Relaxed structures: TiV2WSi2

In TiV2WSi2, a fraction x of the W atoms was replaced by Mo. Every composition used one cell of 12 atoms with 2 of these sites, and the atoms and the lattice relaxed.

TiV2WSi2 (Pm), relaxed in r2SCAN (our DFT code):
{"group": "Pm", "cell": {"a": 4.264, "b": 3.269, "c": 6.345, "beta": 109.51}, "sites": [["Si", "1a", 0.2547, 0, 0.5064], ["Si", "1b", 0.7454, 0.5, 0.4914], ["Ti", "1a", 0.9104, 0, 0.8204], ["V", "1a", 0.5878, 0, 0.1769], ["V", "1b", 0.4091, 0.5, 0.8179], ["W", "1b", 0.0926, 0.5, 0.1869]]}

TiV2WSi2 (Pm), relaxed in PBEsol (our DFT code):
{"group": "Pm", "cell": {"a": 4.267, "b": 3.233, "c": 6.327, "beta": 109.57}, "sites": [["Si", "1a", 0.256, 0, 0.5075], ["Si", "1b", 0.7459, 0.5, 0.4908], ["Ti", "1a", 0.9107, 0, 0.8214], ["V", "1a", 0.5861, 0, 0.1746], ["V", "1b", 0.4104, 0.5, 0.8213], ["W", "1b", 0.0909, 0.5, 0.1845]]}

TiV2WSi2 (Pm), relaxed in BEEF-vdW (VASP):
{"group": "Pm", "cell": {"a": 4.306, "b": 3.272, "c": 6.373, "beta": 109.55}, "sites": [["Si", "1a", 0.2567, 0, 0.5075], ["Si", "1b", 0.7457, 0.5, 0.4909], ["Ti", "1a", 0.9102, 0, 0.8201], ["V", "1a", 0.5864, 0, 0.1758], ["V", "1b", 0.4098, 0.5, 0.8199], ["W", "1b", 0.0912, 0.5, 0.1858]]}

TiV2WSi2 (Pm), relaxed in HSE06 (our DFT code):
{"group": "Pm", "cell": {"a": 4.257, "b": 3.258, "c": 6.333, "beta": 109.48}, "sites": [["Si", "1a", 0.2563, 0, 0.5076], ["Si", "1b", 0.7454, 0.5, 0.4906], ["Ti", "1a", 0.91, 0, 0.82], ["V", "1a", 0.5872, 0, 0.1765], ["V", "1b", 0.4085, 0.5, 0.8173], ["W", "1b", 0.0926, 0.5, 0.1879]]}

Ti2V4MoWSi4 (Cm), relaxed in PBEsol (our DFT code):
{"group": "Cm", "cell": {"a": 8.514, "b": 6.476, "c": 6.332, "beta": 109.83}, "sites": [["Mo", "2a", 0.2972, 0.5, 0.1857], ["Si", "2a", 0.1227, 0.5, 0.491], ["Si", "2a", 0.1229, 0, 0.4916], ["Si", "4b", 0.3754, 0.2509, 0.5066], ["Ti", "4b", 0.2055, 0.2507, 0.8223], ["V", "2a", 0.454, 0, 0.8199], ["V", "2a", 0.4561, 0.5, 0.8207], ["V", "4b", 0.0441, 0.2499, 0.1739], ["W", "2a", 0.2972, 0, 0.1855]]}

Ti2V4MoWSi4 (Cm), relaxed in BEEF-vdW (VASP):
{"group": "Cm", "cell": {"a": 8.592, "b": 6.557, "c": 6.384, "beta": 109.97}, "sites": [["Mo", "2a", 0.298, 0.5, 0.1869], ["Si", "2a", 0.123, 0.5, 0.4912], ["Si", "2a", 0.1232, 0, 0.4919], ["Si", "4b", 0.3746, 0.2508, 0.5066], ["Ti", "4b", 0.205, 0.2507, 0.821], ["V", "2a", 0.4534, 0, 0.8184], ["V", "2a", 0.4557, 0.5, 0.8191], ["V", "4b", 0.0448, 0.2499, 0.1751], ["W", "2a", 0.298, 0, 0.187]]}

Ti2V4MoWSi4 (Cm), relaxed in HSE06 (our DFT code):
{"group": "Cm", "cell": {"a": 8.495, "b": 6.535, "c": 6.338, "beta": 110.04}, "sites": [["Mo", "2a", 0.299, 0.5, 0.1893], ["Si", "2a", 0.1231, 0.5, 0.4906], ["Si", "2a", 0.1234, 0, 0.4917], ["Si", "4b", 0.3737, 0.2512, 0.5067], ["Ti", "4b", 0.2049, 0.2508, 0.8209], ["V", "2a", 0.4525, 0, 0.8154], ["V", "2a", 0.4552, 0.5, 0.8171], ["V", "4b", 0.0452, 0.2498, 0.1757], ["W", "2a", 0.2991, 0, 0.1894]]}

TiV2MoSi2 (Pm), relaxed in r2SCAN (our DFT code):
{"group": "Pm", "cell": {"a": 4.249, "b": 3.28, "c": 6.33, "beta": 109.46}, "sites": [["Mo", "1b", 0.0937, 0.5, 0.1891], ["Si", "1a", 0.2539, 0, 0.5051], ["Si", "1b", 0.7455, 0.5, 0.4926], ["Ti", "1a", 0.9114, 0, 0.822], ["V", "1a", 0.5872, 0, 0.1754], ["V", "1b", 0.4083, 0.5, 0.8158]]}

TiV2MoSi2 (Pm), relaxed in PBEsol (our DFT code):
{"group": "Pm", "cell": {"a": 4.247, "b": 3.242, "c": 6.313, "beta": 109.51}, "sites": [["Mo", "1b", 0.0923, 0.5, 0.1867], ["Si", "1a", 0.2545, 0, 0.5057], ["Si", "1b", 0.7457, 0.5, 0.4918], ["Ti", "1a", 0.9119, 0, 0.8233], ["V", "1a", 0.5858, 0, 0.1732], ["V", "1b", 0.4099, 0.5, 0.8193]]}

TiV2MoSi2 (Pm), relaxed in BEEF-vdW (VASP):
{"group": "Pm", "cell": {"a": 4.285, "b": 3.284, "c": 6.361, "beta": 109.51}, "sites": [["Mo", "1b", 0.0928, 0.5, 0.188], ["Si", "1a", 0.2547, 0, 0.5058], ["Si", "1b", 0.7455, 0.5, 0.4922], ["Ti", "1a", 0.9114, 0, 0.822], ["V", "1a", 0.5863, 0, 0.1744], ["V", "1b", 0.4092, 0.5, 0.8177]]}

TiV2MoSi2 (Pm), relaxed in HSE06 (our DFT code):
{"group": "Pm", "cell": {"a": 4.247, "b": 3.278, "c": 6.259, "beta": 108.66}, "sites": [["Mo", "1b", 0.0871, 0.5, 0.191], ["Si", "1a", 0.2665, 0, 0.506], ["Si", "1b", 0.7413, 0.5, 0.4913], ["Ti", "1a", 0.9134, 0, 0.822], ["V", "1a", 0.5816, 0, 0.1742], ["V", "1b", 0.4101, 0.5, 0.8155]]}
